Relaxed structures: Hg3Zn3Se4Te2

Hydrostatic pressure was applied to Hg3Zn3Se4Te2. The atoms and the lattice relaxed at each pressure.

Hg3Zn3Se4Te2 (Cm), relaxed in r2SCAN:
{"group": "Cm", "cell": {"a": 15.835, "b": 4.29, "c": 10.262, "beta": 105.72}, "sites": [["Hg", "2a", 0.115, 0.5, 0.721], ["Hg", "2a", 0.3921, 0.5, 0.7689], ["Hg", "2a", 0.4403, 0.5, 0.3835], ["Se", "2a", 0.1005, 0, 0.5603], ["Se", "2a", 0.3088, 0.5, 0.5048], ["Se", "2a", 0.4306, 0, 0.2234], ["Se", "2a", 0.4918, 0, 0.8551], ["Te", "2a", 0.149, 0, 0.1835], ["Te", "2a", 0.2709, 0.5, 0.9235], ["Zn", "2a", 0.0488, 0.5, 0.1043], ["Zn", "2a", 0.2207, 0, 0.4491], ["Zn", "2a", 0.2815, 0, 0.0724]]}

Hg3Zn3Se4Te2 (Cm), relaxed in r2SCAN+D3(BJ):
{"group": "Cm", "cell": {"a": 15.745, "b": 4.263, "c": 10.205, "beta": 105.74}, "sites": [["Hg", "2a", 0.1154, 0.5, 0.7214], ["Hg", "2a", 0.392, 0.5, 0.768], ["Hg", "2a", 0.4403, 0.5, 0.3839], ["Se", "2a", 0.1005, 0, 0.5604], ["Se", "2a", 0.3085, 0.5, 0.5042], ["Se", "2a", 0.4307, 0, 0.2237], ["Se", "2a", 0.4918, 0, 0.855], ["Te", "2a", 0.1488, 0, 0.1834], ["Te", "2a", 0.2714, 0.5, 0.9239], ["Zn", "2a", 0.0486, 0.5, 0.1043], ["Zn", "2a", 0.2205, 0, 0.449], ["Zn", "2a", 0.2814, 0, 0.0728]]}

Hg3Zn3Se4Te2 (Cm), at 0.5 GPa, relaxed in r2SCAN:
{"group": "Cm", "cell": {"a": 15.786, "b": 4.276, "c": 10.231, "beta": 105.73}, "sites": [["Hg", "2a", 0.1152, 0.5, 0.7212], ["Hg", "2a", 0.3921, 0.5, 0.7684], ["Hg", "2a", 0.4403, 0.5, 0.3837], ["Se", "2a", 0.1005, 0, 0.5604], ["Se", "2a", 0.3086, 0.5, 0.5044], ["Se", "2a", 0.4307, 0, 0.2236], ["Se", "2a", 0.4918, 0, 0.8551], ["Te", "2a", 0.1489, 0, 0.1834], ["Te", "2a", 0.2712, 0.5, 0.9237], ["Zn", "2a", 0.0487, 0.5, 0.1043], ["Zn", "2a", 0.2206, 0, 0.449], ["Zn", "2a", 0.2814, 0, 0.0727]]}

Hg3Zn3Se4Te2 (Cm), at 0.5 GPa, relaxed in PBEsol:
{"group": "Cm", "cell": {"a": 15.671, "b": 4.245, "c": 10.151, "beta": 105.74}, "sites": [["Hg", "2a", 0.1151, 0.5, 0.7209], ["Hg", "2a", 0.392, 0.5, 0.7685], ["Hg", "2a", 0.4406, 0.5, 0.3835], ["Se", "2a", 0.1004, 0, 0.5609], ["Se", "2a", 0.3091, 0.5, 0.5044], ["Se", "2a", 0.4307, 0, 0.2239], ["Se", "2a", 0.4916, 0, 0.8542], ["Te", "2a", 0.1486, 0, 0.1836], ["Te", "2a", 0.2713, 0.5, 0.9239], ["Zn", "2a", 0.0485, 0.5, 0.1037], ["Zn", "2a", 0.2211, 0, 0.4496], ["Zn", "2a", 0.2811, 0, 0.073]]}

Hg3Zn3Se4Te2 (Cm), at 0.5 GPa, relaxed in r2SCAN+D3(BJ):
{"group": "Cm", "cell": {"a": 15.698, "b": 4.25, "c": 10.176, "beta": 105.76}, "sites": [["Hg", "2a", 0.1156, 0.5, 0.7217], ["Hg", "2a", 0.392, 0.5, 0.7674], ["Hg", "2a", 0.4402, 0.5, 0.3842], ["Se", "2a", 0.1005, 0, 0.5605], ["Se", "2a", 0.3082, 0.5, 0.5038], ["Se", "2a", 0.4308, 0, 0.2239], ["Se", "2a", 0.4919, 0, 0.8549], ["Te", "2a", 0.1487, 0, 0.1833], ["Te", "2a", 0.2718, 0.5, 0.9241], ["Zn", "2a", 0.0485, 0.5, 0.1042], ["Zn", "2a", 0.2204, 0, 0.4489], ["Zn", "2a", 0.2813, 0, 0.0731]]}

Hg3Zn3Se4Te2 (Cm), at 1 GPa, relaxed in r2SCAN:
{"group": "Cm", "cell": {"a": 15.739, "b": 4.262, "c": 10.202, "beta": 105.74}, "sites": [["Hg", "2a", 0.1155, 0.5, 0.7215], ["Hg", "2a", 0.3921, 0.5, 0.7678], ["Hg", "2a", 0.4402, 0.5, 0.384], ["Se", "2a", 0.1005, 0, 0.5605], ["Se", "2a", 0.3083, 0.5, 0.5041], ["Se", "2a", 0.4307, 0, 0.2238], ["Se", "2a", 0.4918, 0, 0.855], ["Te", "2a", 0.1488, 0, 0.1833], ["Te", "2a", 0.2716, 0.5, 0.924], ["Zn", "2a", 0.0486, 0.5, 0.1042], ["Zn", "2a", 0.2205, 0, 0.4489], ["Zn", "2a", 0.2814, 0, 0.0729]]}

Hg3Zn3Se4Te2 (Cm), at 1 GPa, relaxed in PBEsol:
{"group": "Cm", "cell": {"a": 15.624, "b": 4.232, "c": 10.122, "beta": 105.75}, "sites": [["Hg", "2a", 0.1154, 0.5, 0.7212], ["Hg", "2a", 0.392, 0.5, 0.7679], ["Hg", "2a", 0.4406, 0.5, 0.3838], ["Se", "2a", 0.1005, 0, 0.561], ["Se", "2a", 0.3088, 0.5, 0.504], ["Se", "2a", 0.4307, 0, 0.2241], ["Se", "2a", 0.4917, 0, 0.8541], ["Te", "2a", 0.1484, 0, 0.1835], ["Te", "2a", 0.2716, 0.5, 0.9241], ["Zn", "2a", 0.0483, 0.5, 0.1036], ["Zn", "2a", 0.2209, 0, 0.4495], ["Zn", "2a", 0.281, 0, 0.0732]]}

Hg3Zn3Se4Te2 (Cm), at 1 GPa, relaxed in r2SCAN+D3(BJ):
{"group": "Cm", "cell": {"a": 15.653, "b": 4.237, "c": 10.147, "beta": 105.77}, "sites": [["Hg", "2a", 0.1159, 0.5, 0.7221], ["Hg", "2a", 0.392, 0.5, 0.7667], ["Hg", "2a", 0.4402, 0.5, 0.3845], ["Se", "2a", 0.1005, 0, 0.5607], ["Se", "2a", 0.3079, 0.5, 0.5034], ["Se", "2a", 0.4309, 0, 0.2241], ["Se", "2a", 0.4919, 0, 0.8548], ["Te", "2a", 0.1485, 0, 0.1831], ["Te", "2a", 0.2722, 0.5, 0.9244], ["Zn", "2a", 0.0483, 0.5, 0.1041], ["Zn", "2a", 0.2202, 0, 0.4487], ["Zn", "2a", 0.2813, 0, 0.0733]]}

Hg3Zn3Se4Te2 (Cm), at 1.5 GPa, relaxed in r2SCAN:
{"group": "Cm", "cell": {"a": 15.693, "b": 4.249, "c": 10.173, "beta": 105.75}, "sites": [["Hg", "2a", 0.1157, 0.5, 0.7219], ["Hg", "2a", 0.392, 0.5, 0.7671], ["Hg", "2a", 0.4403, 0.5, 0.3843], ["Se", "2a", 0.1006, 0, 0.5607], ["Se", "2a", 0.3081, 0.5, 0.5036], ["Se", "2a", 0.4308, 0, 0.224], ["Se", "2a", 0.4918, 0, 0.8549], ["Te", "2a", 0.1486, 0, 0.1832], ["Te", "2a", 0.2719, 0.5, 0.9243], ["Zn", "2a", 0.0485, 0.5, 0.1041], ["Zn", "2a", 0.2204, 0, 0.4488], ["Zn", "2a", 0.2813, 0, 0.0731]]}

Hg3Zn3Se4Te2 (Cm), at 1.5 GPa, relaxed in PBEsol:
{"group": "Cm", "cell": {"a": 15.577, "b": 4.219, "c": 10.093, "beta": 105.77}, "sites": [["Hg", "2a", 0.1158, 0.5, 0.7217], ["Hg", "2a", 0.392, 0.5, 0.7672], ["Hg", "2a", 0.4406, 0.5, 0.3841], ["Se", "2a", 0.1005, 0, 0.5612], ["Se", "2a", 0.3085, 0.5, 0.5035], ["Se", "2a", 0.4308, 0, 0.2243], ["Se", "2a", 0.4917, 0, 0.8539], ["Te", "2a", 0.1482, 0, 0.1833], ["Te", "2a", 0.2722, 0.5, 0.9245], ["Zn", "2a", 0.0481, 0.5, 0.1035], ["Zn", "2a", 0.2207, 0, 0.4493], ["Zn", "2a", 0.2809, 0, 0.0735]]}

Hg3Zn3Se4Te2 (Cm), at 1.5 GPa, relaxed in r2SCAN+D3(BJ):
{"group": "Cm", "cell": {"a": 15.61, "b": 4.225, "c": 10.119, "beta": 105.78}, "sites": [["Hg", "2a", 0.1163, 0.5, 0.7228], ["Hg", "2a", 0.3919, 0.5, 0.7657], ["Hg", "2a", 0.4404, 0.5, 0.385], ["Se", "2a", 0.1006, 0, 0.5611], ["Se", "2a", 0.3076, 0.5, 0.5027], ["Se", "2a", 0.431, 0, 0.2245], ["Se", "2a", 0.4918, 0, 0.8545], ["Te", "2a", 0.1483, 0, 0.1828], ["Te", "2a", 0.2728, 0.5, 0.9249], ["Zn", "2a", 0.048, 0.5, 0.1039], ["Zn", "2a", 0.22, 0, 0.4484], ["Zn", "2a", 0.2812, 0, 0.0737]]}

Hg3Zn3Se4Te2 (Cm), at 2 GPa, relaxed in r2SCAN:
{"group": "Cm", "cell": {"a": 15.65, "b": 4.237, "c": 10.145, "beta": 105.76}, "sites": [["Hg", "2a", 0.116, 0.5, 0.7225], ["Hg", "2a", 0.3919, 0.5, 0.7663], ["Hg", "2a", 0.4404, 0.5, 0.3846], ["Se", "2a", 0.1006, 0, 0.5609], ["Se", "2a", 0.3078, 0.5, 0.5031], ["Se", "2a", 0.4309, 0, 0.2242], ["Se", "2a", 0.4918, 0, 0.8547], ["Te", "2a", 0.1484, 0, 0.183], ["Te", "2a", 0.2724, 0.5, 0.9246], ["Zn", "2a", 0.0482, 0.5, 0.104], ["Zn", "2a", 0.2202, 0, 0.4486], ["Zn", "2a", 0.2813, 0, 0.0734]]}

Hg3Zn3Se4Te2 (Cm), at 2 GPa, relaxed in PBEsol:
{"group": "Cm", "cell": {"a": 15.534, "b": 4.207, "c": 10.066, "beta": 105.79}, "sites": [["Hg", "2a", 0.1163, 0.5, 0.7222], ["Hg", "2a", 0.3921, 0.5, 0.7664], ["Hg", "2a", 0.4406, 0.5, 0.3844], ["Se", "2a", 0.1005, 0, 0.5614], ["Se", "2a", 0.3081, 0.5, 0.503], ["Se", "2a", 0.4309, 0, 0.2246], ["Se", "2a", 0.4917, 0, 0.8537], ["Te", "2a", 0.148, 0, 0.1831], ["Te", "2a", 0.2727, 0.5, 0.9249], ["Zn", "2a", 0.0479, 0.5, 0.1033], ["Zn", "2a", 0.2205, 0, 0.4491], ["Zn", "2a", 0.2808, 0, 0.0738]]}

Hg3Zn3Se4Te2 (Cm), at 2 GPa, relaxed in r2SCAN+D3(BJ):
{"group": "Cm", "cell": {"a": 15.567, "b": 4.213, "c": 10.092, "beta": 105.79}, "sites": [["Hg", "2a", 0.1168, 0.5, 0.7234], ["Hg", "2a", 0.3919, 0.5, 0.7648], ["Hg", "2a", 0.4404, 0.5, 0.3854], ["Se", "2a", 0.1007, 0, 0.5614], ["Se", "2a", 0.3072, 0.5, 0.5021], ["Se", "2a", 0.4311, 0, 0.2248], ["Se", "2a", 0.4918, 0, 0.8543], ["Te", "2a", 0.148, 0, 0.1826], ["Te", "2a", 0.2733, 0.5, 0.9253], ["Zn", "2a", 0.0478, 0.5, 0.1037], ["Zn", "2a", 0.2197, 0, 0.4482], ["Zn", "2a", 0.2812, 0, 0.0741]]}
